Crystal record: LaScMn2O6 (P-3m1)

LaScMn2O6 was built from YScMn2O6 (P-3m1; itself made from YMnO3 by substitution) by replacing Y by Lu, then replacing Lu by La.

VASP relaxed the cell in PBEsol, with PBE PAW potentials (O, Sc_sv, Mn_pv, La), a 520 eV cutoff, Gaussian smearing of 0.1 eV. A copy was also relaxed with the machine-learned potential MACE-MPA-0.

Computing times, on virtual CPUs of a shared server
Method | k-points | One run
PBEsol (VASP) | 11×11×3 | 4.2 min on 6 CPUs
LAK (VASP) | 11×11×3 | 15 min on 4 CPUs
MACE-MPA-0 | n/a | under 1 s on 1 CPU
One run is the wall time to compute the 10-atom cell from scratch, at fixed geometry with those k-points, plus any analysis of its bands, orbitals and charges, which differs between methods.

A machine-learned potential finds that this structure, once disturbed, distorts and gains at least 20 meV per atom. PBEsol often misses the gap of magnetic compounds like this one. The formation energy's elemental references include antiferromagnetic fcc Mn. The spins were started parallel, and another order may lie lower.

The crystal is trigonal (P-3m1). Its primitive cell in extended XYZ format, in Å:
10
Lattice="3.601 0 0 -1.8005 3.1186 0 0 0 11.0748" pbc="T T T"
O 0 2.079 4.797
O 1.801 1.04 9.969
O 1.801 1.04 6.278
O 0 2.079 1.105
O 0 0 3.076
O 0 0 7.999
Sc 0 0 5.537
Mn 1.801 1.04 8.09
Mn 0 2.079 2.985
La 0 0 0

La has 6 O at 2.35 Å; Sc has 8 O at 2.21 to 2.46 Å; Mn has 5 O at 1.81 to 2.08 Å.

At 0 K, MACE-MPA-0 finds it unstable, with imaginary vibration in a supercell of 40 atoms (down to 134i cm⁻¹).

Property | PBEsol | MACE-MPA-0
Formation energy (eV/atom) | −2.577 | n/a
Spin moment per atom (μB) | 0.80 | n/a
Volume per atom (Å³) | 12.44 | 13.08
Bulk modulus (GPa) | n/a | 146

It has no band gap in PBEsol.